Tetragonal Ti2VIr2CoAl2 from first principles

The starting structure is a calculated one from the Open Quantum Materials Database.

The geometry is from r2SCAN (VASP, 500 eV cutoff) under symmetry constraints. Single-point runs followed with WC (GPAW). Values from PBEsol (VASP) and the machine-learned potential MACE-MPA-0 follow a separate relaxation.

Computing times, on virtual CPUs of a shared Intel Xeon server
Method | k-points | One run
r2SCAN (VASP) | 10×10×7 | not given
PBEsol (VASP) | 10×10×7 | not given
WC (GPAW) | 10×10×7 | 3.3 min on 8 CPUs
MS-B86bl (VASP) | 10×10×7 | not given
rSCAN (GPAW) | 10×10×7 | 10 min on 8 CPUs
HSE06 (VASP) | 8×8×6 | not given
MACE-MPA-0 | n/a | under 1 s on 1 CPU
PBEsol+DMFT (w2dynamics) | 10×10×8 | not given
One run is the wall time to compute the 8-atom cell from scratch, at fixed geometry with those k-points, plus any analysis of its bands, orbitals and charges, which differs between methods. HSE06 (VASP) takes its exact exchange from every second k-point along each axis. DMFT's k-points and times are for primitive cells, which can have fewer atoms, and one run covers its bands and all the iterations of its loop.

r2SCAN tends to overstate a metal's moments. Optical values are for the mean permittivity over polarisations, from direct transitions, broadened by 0.1 eV or more, and lack excitons, local fields and phonons. They have a k-mesh of their own (14×14×10), which can leave them a few per cent off. Free electrons have Gaussian fillings of 0.2 eV here, and an assumed damping of 0.1 eV. In tests on known metals, the reflectance of orange or red light was typically 5 points off, but up to 30 in coloured ones such as copper and gold. In tests on known crystals, the index and extinction at 193 nm were typically 0.1 off, and at times 0.6. Bulk Ti2VIr2CoAl2 was computed with parallel spins. At its relaxed geometry under PBEsol, one antiparallel start ends about 35 meV per magnetic atom higher, and no other order was tried. That test may not hold for r2SCAN, which finds much larger moments.

The crystal is tetragonal (P-4m2). Its primitive cell in extended XYZ format, in Å:
8
Lattice="0 3.0364 -3.0364 0 3.0364 3.0364 6.0906 0 0" pbc="T T T"
Al 4.511 1.518 1.518
Al 1.58 1.518 -1.518
Ti 1.549 1.518 1.518
Ti 4.542 1.518 -1.518
V 0 0 0
Co 3.045 3.036 0
Ir 0 3.036 0
Ir 3.045 0 0

At 0 K, MACE-MPA-0 finds no imaginary vibration in a supercell of 64 atoms.

Formation energy (eV/atom): r2SCAN gives −0.902, PBEsol gives −0.730, MACE-MPA-0 gives −0.732
Spin moment per atom (μB): r2SCAN gives 0.50, PBEsol gives 0.42, WC gives 0.44
Volume per atom (Å³): r2SCAN gives 14.04, PBEsol gives 13.68, MACE-MPA-0 gives 14.04
Reflectance at 589 nm (%): r2SCAN gives 49.0, PBEsol gives 52.4
Refractive index at 589 nm: r2SCAN gives 4.92, PBEsol gives 4.75
Extinction coefficient at 193 nm: r2SCAN gives 2.17, PBEsol gives 2.20

It has no band gap in r2SCAN. It has none in HSE06 either. Dynamical mean-field theory (PBEsol+DMFT in w2dynamics; U = 7.3 eV and J = 0.88 eV on Co d; U = 3.7 eV and J = 0.57 eV on Ti d; U = 4.9 eV and J = 0.64 eV on V d) describes the paramagnet at 600 K. Such results depend on U and J. The paramagnet is a bad metal, in which d electrons of V scatter too strongly to form quasiparticles, so it has no mass enhancement. It has unscreened d moments of up to 2.4 μB.